Relaxed structures: ZrTa7C8

One point defect at a time was put into ZrTa7C8: C vacancy (site 3 of 4); Ta vacancy (site 2 of 3); Ta vacancy (site 3 of 3). The perfect cell has 32 atoms. Its lattice was held, and the atoms relaxed.

A neutral C vacancy (site 3 of 4) in ZrTa7C8 (I4/mmm), 32-atom cell, relaxed in PBEsol (VASP):
{"group": "C222", "cell": {"a": 6.324, "b": 17.842, "c": 6.324}, "sites": [["C", "2a", 0, 0, 0], ["C", "2b", 0, 0.5, 0], ["C", "2d", 0, 0, 0.5], ["C", "4g", 0, 0.2502, 0], ["C", "4h", 0, 0.251, 0.5], ["C", "8l", 0.2492, 0.3772, 0.749], ["C", "8l", 0.2494, 0.375, 0.2505], ["Ta", "4g", 0, 0.1248, 0], ["Ta", "4g", 0, 0.3778, 0], ["Ta", "4h", 0, 0.1234, 0.5], ["Ta", "4h", 0, 0.3728, 0.5], ["Ta", "4k", 0.25, 0.25, 0.2509], ["Ta", "8l", 0.2433, 0.0007, 0.2432], ["Zr", "4k", 0.25, 0.25, 0.751]]}

A neutral Ta vacancy (site 2 of 3) in ZrTa7C8 (I4/mmm), 32-atom cell, relaxed in PBEsol (VASP):
31
Lattice="-4.472 4.472 0 -4.472 -4.472 0 2.236 2.236 8.9212" pbc="T T T"
C -4.471 -2.236 0.004
Ta -2.236 -2.236 0.038
C -6.708 0.001 0.004
Zr -4.472 0 0.025
C -2.236 -0.001 0.004
C -4.473 2.236 0.004
C -2.236 -2.236 2.242
C -2.236 2.236 2.226
Ta -4.477 -2.275 2.304
Ta -6.747 -0.005 2.304
C -4.472 0 2.289
Ta -2.197 0.005 2.304
C 0 0 2.257
Ta -4.467 2.275 2.304
C -4.474 -2.21 4.457
Ta -2.236 -2.236 4.45
C -6.682 -0.002 4.457
Ta -4.472 0 4.481
C -2.262 0.002 4.457
C -4.47 2.21 4.457
Ta -2.236 2.236 4.458
C -2.236 -2.236 6.64
Ta -2.193 0.004 6.617
Ta -0.004 2.193 6.617
Ta -4.468 2.279 6.617
Ta -2.279 4.468 6.617
C -4.472 0 6.678
C 0 0 6.71
C -2.236 2.236 6.656
Zr -2.236 -2.236 8.882
Ta -4.472 0 8.865

A neutral Ta vacancy (site 3 of 3) in ZrTa7C8 (I4/mmm), 32-atom cell, relaxed in PBEsol (VASP):
{"group": "Cmmm", "cell": {"a": 6.324, "b": 17.842, "c": 6.324}, "sites": [["C", "4i", 0, 0.1266, 0], ["C", "4i", 0, 0.3723, 0], ["C", "4j", 0, 0.125, 0.5], ["C", "4j", 0, 0.3721, 0.5], ["C", "8m", 0.25, 0.25, 0.2501], ["C", "8o", 0.2448, 0, 0.2556], ["Ta", "2d", 0, 0, 0.5], ["Ta", "4i", 0, 0.2482, 0], ["Ta", "4j", 0, 0.2474, 0.5], ["Ta", "16r", 0.2453, 0.3784, 0.246], ["Zr", "2a", 0, 0, 0], ["Zr", "2c", 0, 0.5, 0.5]]}
